Computed properties of Mg4SeO3 (Pm-3m)

This crystal was built from MgO (Fm-3m) by replacing 25% of the O by Se in an ordered pattern.

How was it computed?
HSE06: hybrid DFT (VASP), gave the structure
r2SCAN: meta-GGA DFT (VASP), relaxed for itself
LAK: meta-GGA DFT (VASP), relaxed for itself

Computing times, on virtual CPUs of a shared Intel Xeon server
Method | k-points | One run
HSE06 (VASP) | 4×4×4 | 5.9 min on 2 CPUs
r2SCAN (VASP) | 6×6×6 | 75 s on 1 CPU
LAK (VASP) | 6×6×6 | 2.4 min on 1 CPU
ωB97X (VASP) | 4×4×4 | 3.4 min on 2 CPUs
RPA@r2SCAN (VASP) | n/a | 40 min on 16 CPUs
HSE06+BSE (VASP) | 7×7×7 | 10 min on 16 CPUs
One run is the wall time to compute the 8-atom cell from scratch, at fixed geometry with those k-points, plus any analysis of its bands, orbitals and charges, which differs between methods. Semilocal runs correct the energies, forces and stresses of HSE06 (VASP) for a coarse k-mesh, and a single run's time leaves them out. The time of a method with +BSE in its name includes its semilocal bands and screening, but not the run whose gap it borrows. The RPA's time for a cell covers about twenty starts of its program, on the primitive cell and several k-meshes, which count as one run.

A machine-learned potential finds that this structure, once disturbed, distorts and gains at least 241 meV per atom. Optical values are for the mean permittivity over polarisations, from direct transitions, broadened by 0.1 eV or more, and lack excitons, local fields and phonons. They have a k-mesh of their own (16×16×16), which can leave them a few per cent off. For HSE06 they come from its own bands, often on a coarser mesh. The onset of absorption is not the band gap. In tests on known crystals, it was typically 23% too low in PBEsol and 8% too low in r2SCAN, but 9% too high with the hybrid HSE06. In tests on transparent crystals, the index at 589 nm was typically 11% too high in PBEsol and 6% too high in r2SCAN, and 3 or 4% off with the hybrid HSE06. The HSE06 k-mesh is coarse, which can put its gap about 0.05 eV off.

Where are the atoms?
The crystal is cubic (Pm-3m). Its primitive cell in JSON:
{"lattice_angstrom": [[0.0, 0.0, 4.6377], [4.6377, 0.0, 0.0], [0.0, 4.6377, 0.0]], "species": ["Se", "O", "O", "O", "Mg", "Mg", "Mg", "Mg"], "fractional": [[0.5, 0.5, 0.5], [0.5, 0.0, 0.0], [0.0, 0.5, 0.0], [0.0, 0.0, 0.5], [0.0, 0.0, 0.0], [0.0, 0.5, 0.5], [0.5, 0.0, 0.5], [0.5, 0.5, 0.0]]}

What does the calculation predict?
Band gap (eV): HSE06 gives 4.67, r2SCAN gives 4.06, LAK gives 4.24
Volume per atom (Å³): HSE06 gives 12.47, r2SCAN gives 12.48, LAK gives 12.61
Onset of strong absorption (10 per μm), in eV: HSE06 gives 5.82, r2SCAN gives 5.19, LAK gives 5.34
Reflectance at 589 nm (%): HSE06 gives 9.9, r2SCAN gives 11.1, LAK gives 10.4

In HSE06 the gap is direct in this ordered cell; the valence edge is mainly O p and Se p; the conduction edge is mainly Mg s and O s. ωB97X typically makes a semiconductor's gap 4.2 eV too wide. The hybrid ωB97X in the program VASP disagrees on the band gap, giving 9.67 eV. Excitons were added by the Bethe-Salpeter equation (HSE06+BSE, in VASP), on r2SCAN bands moved rigidly to the gap of HSE06. The equation's k-mesh and limited bands can put its refractive index 5% off, or 10% near the absorption edge. HSE06's gap is often 1 to 3 eV too narrow in a wide-gap crystal, and about 1 eV in a thin film, which puts the excitons too low by as much, and an index up to 15% too high. In HSE06+BSE, the mean refractive index at 589 nm is 2.10.

What is known of its stability?
At 0 K, PBEsol in the program VASP finds it unstable, with imaginary vibration at the zone centre (down to 153i cm⁻¹).